Relaxed structures: LiPtIn2

In LiPtIn2, every Pt atom was replaced by Rh or Ir. Each began in the structure of LiPtIn2, and the atoms and the lattice relaxed within its symmetry.

LiPtIn2 (Fm-3m), relaxed in PBE (GPAW):
{"group": "Fm-3m", "cell": {"a": 6.609}, "sites": [["In", "8c", 0.25, 0.25, 0.25], ["Li", "4a", 0, 0, 0], ["Pt", "4b", 0, 0, 0.5]]}

LiIrIn2 (Fm-3m), relaxed in PBE (GPAW):
{"group": "Fm-3m", "cell": {"a": 6.526}, "sites": [["In", "8c", 0.25, 0.25, 0.25], ["Ir", "4b", 0, 0, 0.5], ["Li", "4a", 0, 0, 0]]}
